Relaxed structures: MgCdZn2O4

A uniaxial stress strained MgCdZn2O4 along [1-100]. Positive strain is tensile. The atoms and the rest of the lattice relaxed, so that the only stress is the imposed one.

MgCdZn2O4 (P3m1), relaxed in PBEsol (VASP):
{"group": "P3m1", "cell": {"a": 3.312, "c": 21.685}, "sites": [["Cd", "1c", "2/3", "1/3", 0.0036], ["Cd", "1c", "2/3", "1/3", 0.5027], ["Mg", "1a", 0, 0, 0.1317], ["Mg", "1a", 0, 0, 0.3671], ["O", "1a", 0, 0, 0.2225], ["O", "1a", 0, 0, 0.4575], ["O", "1a", 0, 0, 0.7229], ["O", "1a", 0, 0, 0.9585], ["O", "1c", "2/3", "1/3", 0.1054], ["O", "1c", "2/3", "1/3", 0.3412], ["O", "1c", "2/3", "1/3", 0.6046], ["O", "1c", "2/3", "1/3", 0.8412], ["Zn", "1a", 0, 0, 0.6319], ["Zn", "1a", 0, 0, 0.8686], ["Zn", "1c", "2/3", "1/3", 0.2509], ["Zn", "1c", "2/3", "1/3", 0.7503]]}

MgCdZn2O4 (P3m1), -1% uniaxial strain along [1-100], relaxed in PBEsol (VASP):
{"group": "Cm", "cell": {"a": 5.679, "b": 3.327, "c": 21.743, "beta": 90.05}, "sites": [["Cd", "2a", 0.3318, 0, 0.9962], ["Cd", "2a", 0.332, 0, 0.4971], ["Mg", "2a", 0.167, 0.5, 0.6327], ["Mg", "2a", 0.1675, 0.5, 0.8683], ["O", "2a", 0.1682, 0.5, 0.7777], ["O", "2a", 0.1684, 0.5, 0.0417], ["O", "2a", 0.1685, 0.5, 0.2773], ["O", "2a", 0.1685, 0.5, 0.5427], ["O", "2a", 0.3316, 0, 0.1589], ["O", "2a", 0.3316, 0, 0.6589], ["O", "2a", 0.3322, 0, 0.8948], ["O", "2a", 0.3324, 0, 0.3955], ["Zn", "2a", 0.1671, 0.5, 0.1312], ["Zn", "2a", 0.1679, 0.5, 0.368], ["Zn", "2a", 0.3324, 0, 0.7489], ["Zn", "2a", 0.3328, 0, 0.2495]]}

MgCdZn2O4 (P3m1), -2% uniaxial strain along [1-100], relaxed in PBEsol (VASP):
{"group": "Cm", "cell": {"a": 5.622, "b": 3.342, "c": 21.793, "beta": 90.11}, "sites": [["Cd", "2a", 0.3301, 0, 0.996], ["Cd", "2a", 0.3305, 0, 0.4969], ["Mg", "2a", 0.1675, 0.5, 0.6326], ["Mg", "2a", 0.1686, 0.5, 0.8682], ["O", "2a", 0.1701, 0.5, 0.0418], ["O", "2a", 0.1702, 0.5, 0.7779], ["O", "2a", 0.1705, 0.5, 0.5428], ["O", "2a", 0.1705, 0.5, 0.2774], ["O", "2a", 0.3295, 0, 0.1591], ["O", "2a", 0.33, 0, 0.659], ["O", "2a", 0.3311, 0, 0.3957], ["O", "2a", 0.3312, 0, 0.8949], ["Zn", "2a", 0.1673, 0.5, 0.1311], ["Zn", "2a", 0.1689, 0.5, 0.3678], ["Zn", "2a", 0.3319, 0, 0.7488], ["Zn", "2a", 0.3322, 0, 0.2494]]}

MgCdZn2O4 (P3m1), -3% uniaxial strain along [1-100], relaxed in PBEsol (VASP):
{"group": "Cm", "cell": {"a": 5.564, "b": 3.359, "c": 21.837, "beta": 90.19}, "sites": [["Cd", "2a", 0.3283, 0, 0.9958], ["Cd", "2a", 0.3292, 0, 0.4968], ["Mg", "2a", 0.1677, 0.5, 0.6324], ["Mg", "2a", 0.1696, 0.5, 0.8681], ["O", "2a", 0.1721, 0.5, 0.0419], ["O", "2a", 0.1722, 0.5, 0.778], ["O", "2a", 0.1727, 0.5, 0.2775], ["O", "2a", 0.173, 0.5, 0.5429], ["O", "2a", 0.3272, 0, 0.1592], ["O", "2a", 0.3278, 0, 0.6591], ["O", "2a", 0.3299, 0, 0.8951], ["O", "2a", 0.3301, 0, 0.3958], ["Zn", "2a", 0.1674, 0.5, 0.1309], ["Zn", "2a", 0.1702, 0.5, 0.3677], ["Zn", "2a", 0.3312, 0, 0.7487], ["Zn", "2a", 0.3316, 0, 0.2493]]}

MgCdZn2O4 (P3m1), -3% uniaxial strain along [1-100], other dimensions held, relaxed in PBEsol (VASP):
{"group": "Cm", "cell": {"a": 5.564, "b": 3.312, "c": 21.685, "beta": 90.0}, "sites": [["Cd", "2a", 0.3296, 0, 0.0046], ["Cd", "2a", 0.3306, 0, 0.5034], ["Mg", "2a", 0.1682, 0.5, 0.3674], ["Mg", "2a", 0.1691, 0.5, 0.132], ["O", "2a", 0.1697, 0.5, 0.958], ["O", "2a", 0.1706, 0.5, 0.7224], ["O", "2a", 0.1706, 0.5, 0.4568], ["O", "2a", 0.1709, 0.5, 0.222], ["O", "2a", 0.3289, 0, 0.8408], ["O", "2a", 0.3302, 0, 0.3408], ["O", "2a", 0.3303, 0, 0.6042], ["O", "2a", 0.3311, 0, 0.1052], ["Zn", "2a", 0.1673, 0.5, 0.8689], ["Zn", "2a", 0.1686, 0.5, 0.6322], ["Zn", "2a", 0.332, 0, 0.7507], ["Zn", "2a", 0.3323, 0, 0.2512]]}
